Relaxed structures from a DFT study of interstitial N in MoSe2 (P63/mmc)

They can include metastable forms and reference structures, such as a clean host or a free molecule. Learned potentials proposed many of the starting structures, and made any amorphous part.

A periodic cell (Mo18NSe36, charge -3), relaxed in HSE06:
55
Lattice="9.916 0 0 4.958 8.5875 0 0 0 13.0926" pbc="T T T"
Se 4.88 6.913 1.313
Se 1.678 1 1.638
Se 9.936 3.817 1.65
Se 8.267 6.652 1.636
Se 11.571 6.669 1.643
Se 4.977 0.977 1.682
Se 8.229 1.014 1.679
Se 6.588 3.845 1.702
Se 3.38 3.858 1.703
Mo 6.548 7.631 3.198
Mo 3.311 1.906 3.314
Mo 9.924 1.913 3.284
Mo 8.281 4.744 3.297
Mo 11.574 4.762 3.284
Mo 9.914 7.629 3.272
Mo 13.231 7.643 3.25
Mo 6.602 1.927 3.355
Mo 5.002 4.737 3.429
Se 1.643 0.913 4.896
Se 4.951 0.925 4.946
Se 8.291 0.939 4.924
Se 9.944 3.813 4.932
Se 4.966 6.71 4.9
Se 8.234 6.691 4.874
Se 11.578 6.68 4.899
Se 3.291 3.804 4.963
Se 6.678 3.817 4.998
Se 8.251 4.758 8.141
Se 11.559 4.767 8.133
Se 9.905 7.658 8.109
Se 3.288 1.914 8.162
Se 6.633 1.885 8.209
Se 9.878 1.878 8.198
Se 4.947 4.774 8.182
Se 6.581 7.637 8.165
Se 13.241 7.65 8.157
Mo 8.289 6.679 9.748
Mo 11.569 6.713 9.698
Mo 4.94 0.947 9.79
Mo 1.655 0.961 9.802
Mo 3.289 3.825 9.793
Mo 6.62 3.827 9.807
Mo 9.911 3.834 9.78
Mo 4.934 6.702 9.824
Mo 8.282 0.887 9.88
Se 3.296 1.913 11.431
Se 6.584 1.896 11.441
Se 9.931 1.933 11.445
Se 4.94 4.763 11.429
Se 8.27 4.791 11.416
Se 11.56 4.831 11.401
Se 6.65 7.617 11.405
Se 9.943 7.622 11.408
Se 13.396 7.663 11.709
N 14.647 8.198 13.09

A periodic cell (Mo18NSe36, charge -2, net moment 1 μB), relaxed in HSE06:
55
Lattice="9.916 0 0 4.958 8.5875 0 0 0 13.0926" pbc="T T T"
N 14.833 8.526 0.046
Se 8.315 0.925 1.586
Se 1.649 0.959 1.612
Se 4.958 0.97 1.644
Se 3.316 3.817 1.642
Se 6.599 3.816 1.637
Se 9.915 3.812 1.63
Se 8.26 6.682 1.629
Se 11.561 6.678 1.634
Se 4.952 6.779 1.563
Mo 3.305 1.913 3.306
Mo 6.617 1.907 3.289
Mo 9.922 1.897 3.263
Mo 4.958 4.781 3.289
Mo 8.255 4.765 3.259
Mo 11.562 4.762 3.264
Mo 6.602 7.649 3.256
Mo 9.905 7.634 3.264
Mo 13.225 7.639 3.253
Se 4.968 0.948 4.916
Se 1.649 0.953 4.914
Se 8.275 0.951 4.9
Se 3.303 3.836 4.915
Se 6.611 3.82 4.906
Se 9.912 3.82 4.897
Se 4.96 6.698 4.895
Se 8.262 6.677 4.893
Se 11.56 6.676 4.893
Se 3.31 1.909 8.192
Se 6.614 1.909 8.192
Se 9.914 1.89 8.192
Se 4.961 4.769 8.189
Se 8.266 4.767 8.181
Se 11.57 4.752 8.168
Se 6.598 7.637 8.185
Se 9.906 7.641 8.165
Se 13.227 7.636 8.169
Mo 1.65 0.948 9.834
Mo 8.271 0.937 9.831
Mo 4.967 0.953 9.819
Mo 3.31 3.825 9.82
Mo 6.621 3.823 9.825
Mo 9.919 3.808 9.805
Mo 4.951 6.693 9.825
Mo 8.259 6.683 9.797
Mo 11.571 6.677 9.771
Se 8.274 4.777 11.449
Se 11.563 4.779 11.443
Se 9.922 7.62 11.441
Se 3.313 1.909 11.452
Se 6.612 1.905 11.455
Se 9.918 1.853 11.492
Se 4.958 4.774 11.454
Se 13.232 7.633 11.488
Se 6.572 7.652 11.491

A periodic cell (Mo18NSe36, charge +1), relaxed in DD-RSH-CAM:
55
Lattice="9.916 0 0 4.958 8.5875 0 0 0 13.0926" pbc="T T T"
Se 1.652 0.949 1.597
Se 4.956 0.946 1.605
Se 8.261 0.947 1.596
Se 3.313 3.807 1.591
Se 6.606 3.807 1.591
Se 9.915 3.822 1.601
Se 4.958 6.668 1.6
Se 8.26 6.68 1.59
Se 11.571 6.68 1.589
Mo 3.296 1.901 3.235
Mo 6.607 1.899 3.233
Mo 9.911 1.897 3.229
Mo 4.955 4.754 3.234
Mo 8.24 4.776 3.221
Mo 11.585 4.774 3.219
Mo 6.608 7.624 3.23
Mo 9.912 7.618 3.233
Mo 13.217 7.621 3.229
Se 9.917 3.855 4.811
Se 1.652 0.941 4.865
Se 4.957 0.946 4.869
Se 8.259 0.94 4.861
Se 3.307 3.812 4.871
Se 6.611 3.809 4.872
Se 4.959 6.67 4.869
Se 8.257 6.679 4.87
Se 11.575 6.676 4.87
Se 9.92 2.512 7.314
Se 3.246 1.872 8.244
Se 4.959 4.771 8.212
Se 8.195 4.811 8.211
Se 11.64 4.821 8.216
Se 9.918 7.636 8.21
Se 6.578 7.672 8.234
Se 6.658 1.867 8.251
Se 13.257 7.674 8.25
N 9.916 1.702 8.945
Mo 9.93 3.654 9.736
Mo 3.323 3.805 9.845
Mo 6.603 3.804 9.845
Mo 1.606 0.931 9.944
Mo 4.951 0.938 9.867
Mo 4.97 6.673 9.882
Mo 8.25 6.702 9.857
Mo 11.582 6.699 9.865
Mo 8.313 0.94 9.951
Se 8.309 4.727 11.41
Se 11.528 4.723 11.418
Se 3.307 1.905 11.513
Se 6.593 1.902 11.511
Se 4.963 4.746 11.502
Se 6.624 7.598 11.546
Se 9.914 7.617 11.5
Se 13.217 7.6 11.537
Se 9.92 1.918 11.639

A periodic cell (Mo18NSe36, net moment 1 μB), relaxed in DD-RSH-CAM:
55
Lattice="9.916 0 0 4.958 8.5875 0 0 0 13.0926" pbc="T T T"
Se 1.659 0.946 1.572
Se 4.955 0.947 1.58
Se 8.255 0.944 1.572
Se 3.314 3.812 1.574
Se 6.605 3.811 1.574
Se 9.916 3.817 1.577
Se 4.958 6.665 1.576
Se 8.266 6.676 1.568
Se 11.564 6.676 1.568
Mo 3.3 1.903 3.212
Mo 6.602 1.9 3.21
Mo 9.911 1.888 3.204
Mo 4.956 4.757 3.219
Mo 8.246 4.772 3.204
Mo 11.579 4.77 3.202
Mo 6.614 7.616 3.203
Mo 9.91 7.62 3.217
Mo 13.211 7.614 3.203
Se 1.664 0.927 4.828
Se 8.248 0.927 4.825
Se 9.918 3.84 4.8
Se 4.959 6.675 4.849
Se 4.957 0.95 4.852
Se 3.304 3.814 4.856
Se 6.614 3.809 4.856
Se 8.258 6.674 4.853
Se 11.572 6.674 4.852
Se 9.927 2.228 7.144
Se 4.958 4.764 8.236
Se 9.916 7.631 8.229
Se 3.238 1.888 8.261
Se 6.67 1.888 8.264
Se 8.283 4.74 8.256
Se 11.551 4.745 8.258
Se 6.586 7.686 8.258
Se 13.25 7.683 8.259
N 9.914 1.856 8.952
Mo 4.957 0.947 9.873
Mo 9.923 3.723 9.934
Mo 3.307 3.813 9.873
Mo 6.619 3.813 9.874
Mo 4.966 6.68 9.881
Mo 8.265 6.689 9.876
Mo 11.573 6.69 9.876
Mo 1.585 0.983 9.954
Mo 8.332 0.981 9.951
Se 3.31 1.905 11.522
Se 6.599 1.902 11.52
Se 4.96 4.761 11.511
Se 8.268 4.768 11.51
Se 11.568 4.768 11.51
Se 6.617 7.618 11.529
Se 9.917 7.632 11.505
Se 13.219 7.615 11.525
Se 9.912 1.899 11.689

A periodic cell (Mo18NSe36, charge -1), relaxed in DD-RSH-CAM:
55
Lattice="9.916 0 0 4.958 8.5875 0 0 0 13.0926" pbc="T T T"
Se 1.657 0.946 1.562
Se 4.957 0.943 1.558
Se 8.258 0.944 1.563
Se 3.311 3.814 1.562
Se 6.605 3.813 1.562
Se 9.915 3.814 1.56
Se 4.957 6.668 1.564
Se 8.266 6.673 1.555
Se 11.563 6.673 1.558
Mo 3.308 1.898 3.19
Mo 6.599 1.896 3.192
Mo 9.912 1.896 3.2
Mo 4.954 4.759 3.203
Mo 8.258 4.769 3.189
Mo 11.565 4.765 3.189
Mo 6.614 7.615 3.189
Mo 9.909 7.62 3.201
Mo 13.21 7.615 3.192
Se 1.681 0.93 4.81
Se 4.958 0.944 4.841
Se 8.24 0.931 4.812
Se 3.303 3.808 4.839
Se 6.615 3.805 4.839
Se 9.916 3.843 4.812
Se 4.957 6.676 4.838
Se 8.26 6.669 4.841
Se 11.566 6.67 4.841
Se 9.942 1.935 7.122
Se 4.959 4.778 8.242
Se 9.913 7.639 8.243
Se 3.224 1.897 8.27
Se 6.684 1.901 8.269
Se 8.319 4.723 8.274
Se 11.511 4.719 8.273
Se 6.59 7.712 8.274
Se 13.247 7.707 8.27
N 9.916 1.912 8.968
Mo 4.96 0.965 9.882
Mo 3.302 3.822 9.877
Mo 6.624 3.823 9.88
Mo 4.964 6.698 9.882
Mo 8.263 6.687 9.892
Mo 11.573 6.689 9.883
Mo 1.579 1.004 9.982
Mo 8.337 1.002 9.973
Mo 9.917 3.734 9.982
Se 3.317 1.921 11.533
Se 6.596 1.918 11.529
Se 4.958 4.775 11.51
Se 8.255 4.782 11.537
Se 11.58 4.782 11.53
Se 6.614 7.626 11.538
Se 9.919 7.641 11.508
Se 13.218 7.624 11.53
Se 9.909 1.907 11.721

A periodic cell (Mo18NSe36, charge -3), relaxed in DD-RSH-CAM:
55
Lattice="9.916 0 0 4.958 8.5875 0 0 0 13.0926" pbc="T T T"
N 14.677 8.27 0.065
Se 4.897 6.955 1.299
Se 1.678 1.003 1.631
Se 8.244 1.003 1.648
Se 9.927 3.816 1.645
Se 8.257 6.658 1.625
Se 11.575 6.665 1.633
Se 4.979 0.974 1.673
Se 6.584 3.843 1.695
Se 3.374 3.857 1.694
Mo 6.559 7.643 3.207
Mo 13.229 7.649 3.245
Mo 3.307 1.909 3.309
Mo 6.62 1.92 3.341
Mo 9.92 1.907 3.277
Mo 8.272 4.748 3.288
Mo 11.572 4.756 3.277
Mo 9.913 7.624 3.259
Mo 4.992 4.703 3.437
Se 1.641 0.922 4.9
Se 4.959 0.928 4.933
Se 8.292 0.935 4.919
Se 9.933 3.817 4.924
Se 4.963 6.695 4.884
Se 8.24 6.692 4.873
Se 11.568 6.677 4.891
Se 3.277 3.792 4.968
Se 6.684 3.8 4.994
Se 11.563 4.768 8.144
Se 9.91 7.646 8.131
Se 3.3 1.909 8.175
Se 6.625 1.893 8.199
Se 9.897 1.889 8.191
Se 4.955 4.771 8.178
Se 8.256 4.767 8.154
Se 6.592 7.637 8.168
Se 13.236 7.646 8.161
Mo 11.575 6.697 9.736
Mo 4.955 0.945 9.805
Mo 1.653 0.953 9.815
Mo 3.298 3.826 9.801
Mo 6.618 3.825 9.812
Mo 9.916 3.829 9.787
Mo 4.946 6.698 9.82
Mo 8.277 6.684 9.768
Mo 8.279 0.915 9.858
Se 3.305 1.912 11.441
Se 4.948 4.768 11.439
Se 8.268 4.786 11.431
Se 11.565 4.806 11.422
Se 6.628 7.619 11.437
Se 9.934 7.622 11.43
Se 6.598 1.903 11.45
Se 9.928 1.932 11.451
Se 13.302 7.641 11.586

A periodic cell (Mo18NSe36, charge -2, net moment 1 μB), relaxed in DD-RSH-CAM:
55
Lattice="9.916 0 0 4.958 8.5875 0 0 0 13.0926" pbc="T T T"
N 14.834 8.526 0.045
Se 8.313 0.926 1.592
Se 1.648 0.959 1.615
Se 4.958 0.97 1.643
Se 3.316 3.818 1.641
Se 6.598 3.816 1.637
Se 9.915 3.813 1.631
Se 8.261 6.682 1.629
Se 11.562 6.679 1.636
Se 4.952 6.776 1.57
Mo 3.304 1.913 3.305
Mo 6.617 1.906 3.289
Mo 9.922 1.899 3.266
Mo 4.957 4.78 3.289
Mo 8.254 4.765 3.26
Mo 11.563 4.762 3.265
Mo 6.605 7.648 3.26
Mo 9.905 7.635 3.265
Mo 13.224 7.639 3.258
Se 4.968 0.949 4.917
Se 1.65 0.953 4.917
Se 8.275 0.952 4.903
Se 3.303 3.835 4.917
Se 6.61 3.82 4.907
Se 9.913 3.822 4.901
Se 4.961 6.697 4.898
Se 8.264 6.677 4.897
Se 11.559 6.676 4.896
Se 3.31 1.909 8.189
Se 6.612 1.909 8.189
Se 9.913 1.891 8.188
Se 4.961 4.767 8.186
Se 8.267 4.768 8.18
Se 11.569 4.753 8.167
Se 6.598 7.636 8.182
Se 9.907 7.639 8.164
Se 13.227 7.636 8.165
Mo 1.65 0.949 9.83
Mo 8.269 0.938 9.828
Mo 4.967 0.952 9.818
Mo 3.309 3.825 9.818
Mo 6.622 3.824 9.824
Mo 9.92 3.808 9.804
Mo 4.95 6.691 9.821
Mo 8.26 6.684 9.797
Mo 11.572 6.677 9.772
Se 8.274 4.777 11.448
Se 11.563 4.778 11.444
Se 9.922 7.619 11.442
Se 3.312 1.909 11.451
Se 6.611 1.905 11.455
Se 9.918 1.855 11.487
Se 4.957 4.773 11.453
Se 13.232 7.633 11.483
Se 6.573 7.651 11.486
